Relaxed structures: MoNiSi

The amount of Co in MoNiSi was varied, by putting it in place of one Ni atom in cells of 24 and 12 atoms. In each cell the atoms and the lattice relaxed.

Co substituting for Ni in MoNiSi (F-43m), 12.5% Co, spin-polarized, relaxed in PBE (VASP):
{"group": "F-43m", "cell": {"a": 11.191}, "sites": [["Co", "4a", 0, 0, 0], ["Mo", "16e", 0.1233, 0.1233, 0.8767], ["Mo", "16e", 0.1253, 0.1253, 0.3747], ["Ni", "4b", 0, 0, 0.5], ["Ni", "24g", 0.0013, 0.25, 0.75], ["Si", "16e", 0.1251, 0.1251, 0.6251], ["Si", "16e", 0.1251, 0.1251, 0.1251]]}

Co substituting for Ni in MoNiSi (F-43m), 25% Co, spin-polarized, relaxed in PBE (VASP):
{"group": "P-43m", "cell": {"a": 5.588}, "sites": [["Co", "1a", 0, 0, 0], ["Mo", "4e", 0.2468, 0.2468, 0.2468], ["Ni", "3c", 0, 0.5, 0.5], ["Si", "4e", 0.2505, 0.2505, 0.7495]]}

Co substituting for Ni in MoNiSi (F-43m), 25% Co, spin-polarized, relaxed in r2SCAN (GPAW) (doubtful):
{"group": "P-43m", "cell": {"a": 5.569}, "sites": [["Co", "1a", 0, 0, 0], ["Mo", "4e", 0.2475, 0.2475, 0.2475], ["Ni", "3c", 0, 0.5, 0.5], ["Si", "4e", 0.2502, 0.2502, 0.7498]]}
